MnCoCr4O8 (F-43m)

The starting structure is that of MgFeCr4O8 (F-43m), with Fe replaced by Co, and Mg replaced by Mn.

VASP relaxed the atoms and the lattice in PBE+U, with PBE PAW potentials (O, Cr_pv, Mn_pv, Co), a 520 eV cutoff, Gaussian smearing of 0.05 eV, U = 3.7 eV on Cr d, U = 3.9 eV on Mn d, U = 3.32 eV on Co d and 5×5×5 k-points along the computed cell's own vectors. r2SCAN was run once at that geometry, with no U, from the same starting spins. Its potential for Cr has the 3p shell in the core. The spins are collinear and spin–orbit coupling is left out, so no moment has an orbital part. An atom's moment is the part within a sphere round it, so the atoms' moments needn't add up to the cell's. In a test, such moments on V to Ni lay typically 0.2 to 0.4 μB from measured ordered moments. In a test, a search of spin orders like the one below ended with antiparallel spins for three in four known antiferromagnets, and with parallel ones for seven in eight ferromagnets.

Computing times, on virtual CPUs of a shared server
Method | k-points | Work | Runs | Total CPU time
PBE+U (VASP) | 5×5×5 | 1 cell of 14 atoms, relaxed | 6 | 29 min
r2SCAN (VASP) | 5×5×5 | 1 cell of 14 atoms, fixed geometry | 1 | 9.3 min
A total includes any relaxation, mostly from another method's geometry, and further runs for band edges, spin states, other properties or references, whose cells and meshes can differ.

The PBE+U formation energy is against the pure elements, each relaxed by the same method but with no U on Cr, Mn or Co. It includes the fitted corrections of Wang et al. (2021) that the Materials Project uses: −0.687 eV for each O, −1.999 eV for each Cr, −1.668 eV for each Mn and −1.638 eV for each Co. In a test on known compounds, such values lay typically 0.05 eV per atom from measured enthalpies, and over 0.18 in one case of ten. It doesn't show whether the crystal is stable against other compounds.

Property | Method and value
Net spin moment of the 14-atom cell | PBE+U gives 4.00 μB, r2SCAN gives 4.00 μB
Formation energy | PBE+U gives −2.230 eV/atom
Volume | PBE+U gives 11.08 Å³ per atom

In PBE+U the state given has antiparallel spins that don't cancel, and a gap at the computed k-points. Its spins started with sizes of 4 μB on Cr, 5 μB on Mn and 4 μB on Co. The crystal was first relaxed from a start with parallel spins, and two other patterns of signs were then tried at that geometry. The lower lay 19 meV per atom of Co, Cr or Mn below the first state, so it was relaxed in its turn and is the one given. The first had parallel spins, with a net moment of 20.00 μB for this cell. An order that wasn't tried may lie lower. The relaxation kept the symmetry of the atoms and their starting spins. Any distortions of under 0.02 Å were then averaged out.

The crystal is cubic, F-43m (No. 216), with a = 8.530 Å. These and the sites are of the conventional cell, and the computed one has 14 atoms.

Element | Site | Position | Spin moment in PBE+U (μB) | Spin moment in r2SCAN (μB)
O | 16e | 0.1390, 0.1390, 0.8610 | −0.05 | −0.03
O | 16e | 0.1136, 0.1136, 0.3864 | −0.07 | −0.06
Cr | 16e | 0.1251, 0.1251, 0.6251 | 2.93 | 2.86
Mn | 4a | 0, 0, 0 | −4.55 | −4.42
Co | 4c | 1/4, 1/4, 1/4 | −2.68 | −2.60